Relaxed structures: Sn3Ge2Si7

In Sn3Ge2Si7, one Si atom in 21 (site 7 of 7) was replaced by C, Al or P. All runs used one cell of 36 atoms, in which the atoms and the lattice relaxed.

Sn3Ge2Si7 (P3m1), relaxed in SG4 (VASP):
{"group": "P3m1", "cell": {"a": 4.051, "c": 19.902}, "sites": [["Ge", "1a", 0, 0, 0.2421], ["Ge", "1c", "2/3", "1/3", 0.5428], ["Si", "1a", 0, 0, 0.7583], ["Si", "1a", 0, 0, 0.8755], ["Si", "1b", "1/3", "2/3", 0.0884], ["Si", "1b", "1/3", "2/3", 0.2053], ["Si", "1b", "1/3", "2/3", 0.5801], ["Si", "1c", "2/3", "1/3", 0.4227], ["Si", "1c", "2/3", "1/3", 0.91], ["Sn", "1a", 0, 0, 0.3747], ["Sn", "1b", "1/3", "2/3", 0.7099], ["Sn", "1c", "2/3", "1/3", 0.0401]]}

C substituting for Si (site 7 of 7) in Sn3Ge2Si7 (P3m1), 1 in 21, relaxed in r2SCAN (our DFT code):
{"group": "P31m", "cell": {"a": 6.99, "c": 19.798}, "sites": [["C", "1a", 0, 0, 0.0901], ["Ge", "3c", 0, 0.3339, 0.5412], ["Ge", "3c", 0, 0.6738, 0.2373], ["Si", "1a", 0, 0, 0.187], ["Si", "1a", 0, 0, 0.5801], ["Si", "2b", "1/3", "2/3", 0.0884], ["Si", "2b", "1/3", "2/3", 0.2049], ["Si", "2b", "1/3", "2/3", 0.5797], ["Si", "3c", 0, 0.3271, 0.9153], ["Si", "3c", 0, 0.3359, 0.42], ["Si", "3c", 0, 0.6644, 0.8789], ["Si", "3c", 0, 0.6644, 0.7605], ["Sn", "1a", 0, 0, 0.7121], ["Sn", "2b", "1/3", "2/3", 0.7104], ["Sn", "3c", 0, 0.298, 0.0473], ["Sn", "3c", 0, 0.6709, 0.3709]]}

C substituting for Si (site 7 of 7) in Sn3Ge2Si7 (P3m1), 1 in 21, relaxed in PBEsol (our DFT code):
{"group": "P31m", "cell": {"a": 6.973, "c": 19.736}, "sites": [["C", "1a", 0, 0, 0.0898], ["Ge", "3c", 0, 0.3338, 0.5414], ["Ge", "3c", 0, 0.6743, 0.2368], ["Si", "1a", 0, 0, 0.1867], ["Si", "1a", 0, 0, 0.5804], ["Si", "2b", "1/3", "2/3", 0.0882], ["Si", "2b", "1/3", "2/3", 0.205], ["Si", "2b", "1/3", "2/3", 0.5797], ["Si", "3c", 0, 0.3272, 0.9153], ["Si", "3c", 0, 0.3362, 0.42], ["Si", "3c", 0, 0.6641, 0.7607], ["Si", "3c", 0, 0.6641, 0.8793], ["Sn", "1a", 0, 0, 0.7123], ["Sn", "2b", "1/3", "2/3", 0.7103], ["Sn", "3c", 0, 0.2973, 0.0474], ["Sn", "3c", 0, 0.6713, 0.3706]]}

C substituting for Si (site 7 of 7) in Sn3Ge2Si7 (P3m1), 1 in 21, relaxed in SG4 (VASP):
{"group": "P31m", "cell": {"a": 6.949, "c": 19.681}, "sites": [["C", "1a", 0, 0, 0.0896], ["Ge", "3c", 0, 0.3338, 0.5414], ["Ge", "3c", 0, 0.6747, 0.2365], ["Si", "1a", 0, 0, 0.1864], ["Si", "1a", 0, 0, 0.5804], ["Si", "2b", "1/3", "2/3", 0.0882], ["Si", "2b", "1/3", "2/3", 0.205], ["Si", "2b", "1/3", "2/3", 0.5796], ["Si", "3c", 0, 0.3272, 0.9153], ["Si", "3c", 0, 0.3365, 0.4201], ["Si", "3c", 0, 0.6639, 0.7611], ["Si", "3c", 0, 0.6639, 0.8795], ["Sn", "1a", 0, 0, 0.7125], ["Sn", "2b", "1/3", "2/3", 0.7102], ["Sn", "3c", 0, 0.2969, 0.0473], ["Sn", "3c", 0, 0.6715, 0.3704]]}

Al substituting for Si (site 7 of 7) in Sn3Ge2Si7 (P3m1), 1 in 21, relaxed in r2SCAN (our DFT code):
{"group": "P31m", "cell": {"a": 7.045, "c": 20.185}, "sites": [["Al", "1a", 0, 0, 0.9096], ["Ge", "3c", 0, 0.3343, 0.7565], ["Ge", "3c", 0, 0.6671, 0.4572], ["Si", "1a", 0, 0, 0.4192], ["Si", "1a", 0, 0, 0.7906], ["Si", "2b", "1/3", "2/3", 0.4192], ["Si", "2b", "1/3", "2/3", 0.7955], ["Si", "2b", "1/3", "2/3", 0.9125], ["Si", "3c", 0, 0.3323, 0.1258], ["Si", "3c", 0, 0.3325, 0.2421], ["Si", "3c", 0, 0.6641, 0.0905], ["Si", "3c", 0, 0.6681, 0.5759], ["Sn", "1a", 0, 0, 0.291], ["Sn", "2b", "1/3", "2/3", 0.2905], ["Sn", "3c", 0, 0.3356, 0.6251], ["Sn", "3c", 0, 0.6647, 0.9617]]}

Al substituting for Si (site 7 of 7) in Sn3Ge2Si7 (P3m1), 1 in 21, relaxed in PBEsol (our DFT code):
{"group": "P31m", "cell": {"a": 7.023, "c": 20.14}, "sites": [["Al", "1a", 0, 0, 0.0905], ["Ge", "3c", 0, 0.3329, 0.543], ["Ge", "3c", 0, 0.6655, 0.2431], ["Si", "1a", 0, 0, 0.2096], ["Si", "1a", 0, 0, 0.5809], ["Si", "2b", "1/3", "2/3", 0.0873], ["Si", "2b", "1/3", "2/3", 0.2043], ["Si", "2b", "1/3", "2/3", 0.5809], ["Si", "3c", 0, 0.3317, 0.4243], ["Si", "3c", 0, 0.3359, 0.9094], ["Si", "3c", 0, 0.6676, 0.7582], ["Si", "3c", 0, 0.6678, 0.8746], ["Sn", "1a", 0, 0, 0.7089], ["Sn", "2b", "1/3", "2/3", 0.7095], ["Sn", "3c", 0, 0.3352, 0.0382], ["Sn", "3c", 0, 0.6641, 0.3746]]}

Al substituting for Si (site 7 of 7) in Sn3Ge2Si7 (P3m1), 1 in 21, relaxed in SG4 (VASP):
{"group": "P31m", "cell": {"a": 6.997, "c": 20.098}, "sites": [["Al", "1a", 0, 0, 0.0909], ["Ge", "3c", 0, 0.3329, 0.5432], ["Ge", "3c", 0, 0.6652, 0.243], ["Si", "1a", 0, 0, 0.2099], ["Si", "1a", 0, 0, 0.5809], ["Si", "2b", "1/3", "2/3", 0.0874], ["Si", "2b", "1/3", "2/3", 0.2041], ["Si", "2b", "1/3", "2/3", 0.5809], ["Si", "3c", 0, 0.3314, 0.4246], ["Si", "3c", 0, 0.3359, 0.9092], ["Si", "3c", 0, 0.6676, 0.7585], ["Si", "3c", 0, 0.6678, 0.8746], ["Sn", "1a", 0, 0, 0.7088], ["Sn", "2b", "1/3", "2/3", 0.7094], ["Sn", "3c", 0, 0.3351, 0.0378], ["Sn", "3c", 0, 0.6638, 0.3744]]}

P substituting for Si (site 7 of 7) in Sn3Ge2Si7 (P3m1), 1 in 21, relaxed in r2SCAN (our DFT code):
{"group": "P31m", "cell": {"a": 7.092, "c": 19.866}, "sites": [["Ge", "3c", 0, 0.3335, 0.2416], ["Ge", "3c", 0, 0.6664, 0.5432], ["P", "1a", 0, 0, 0.0885], ["Si", "1a", 0, 0, 0.2053], ["Si", "1a", 0, 0, 0.5792], ["Si", "2b", "1/3", "2/3", 0.0903], ["Si", "2b", "1/3", "2/3", 0.2074], ["Si", "2b", "1/3", "2/3", 0.5792], ["Si", "3c", 0, 0.3329, 0.876], ["Si", "3c", 0, 0.3336, 0.7578], ["Si", "3c", 0, 0.6658, 0.4222], ["Si", "3c", 0, 0.67, 0.9087], ["Sn", "1a", 0, 0, 0.7103], ["Sn", "2b", "1/3", "2/3", 0.71], ["Sn", "3c", 0, 0.3318, 0.3751], ["Sn", "3c", 0, 0.6643, 0.0397]]}

P substituting for Si (site 7 of 7) in Sn3Ge2Si7 (P3m1), 1 in 21, relaxed in PBEsol (our DFT code):
{"group": "P31m", "cell": {"a": 7.073, "c": 19.804}, "sites": [["Ge", "3c", 0, 0.3334, 0.7587], ["Ge", "3c", 0, 0.6664, 0.4565], ["P", "1a", 0, 0, 0.9118], ["Si", "1a", 0, 0, 0.4207], ["Si", "1a", 0, 0, 0.7949], ["Si", "2b", "1/3", "2/3", 0.4208], ["Si", "2b", "1/3", "2/3", 0.7924], ["Si", "2b", "1/3", "2/3", 0.9097], ["Si", "3c", 0, 0.3331, 0.1236], ["Si", "3c", 0, 0.3337, 0.2419], ["Si", "3c", 0, 0.6656, 0.5778], ["Si", "3c", 0, 0.67, 0.0916], ["Sn", "1a", 0, 0, 0.2896], ["Sn", "2b", "1/3", "2/3", 0.29], ["Sn", "3c", 0, 0.3315, 0.625], ["Sn", "3c", 0, 0.6646, 0.9605]]}

P substituting for Si (site 7 of 7) in Sn3Ge2Si7 (P3m1), 1 in 21, relaxed in SG4 (VASP):
{"group": "P31m", "cell": {"a": 7.051, "c": 19.737}, "sites": [["Ge", "3c", 0, 0.3336, 0.5437], ["Ge", "3c", 0, 0.6669, 0.2411], ["P", "1a", 0, 0, 0.0881], ["Si", "1a", 0, 0, 0.2049], ["Si", "1a", 0, 0, 0.5793], ["Si", "2b", "1/3", "2/3", 0.0903], ["Si", "2b", "1/3", "2/3", 0.2077], ["Si", "2b", "1/3", "2/3", 0.5791], ["Si", "3c", 0, 0.3298, 0.9081], ["Si", "3c", 0, 0.3346, 0.4224], ["Si", "3c", 0, 0.6662, 0.7583], ["Si", "3c", 0, 0.6669, 0.8766], ["Sn", "1a", 0, 0, 0.7105], ["Sn", "2b", "1/3", "2/3", 0.71], ["Sn", "3c", 0, 0.3354, 0.0392], ["Sn", "3c", 0, 0.6687, 0.3749]]}
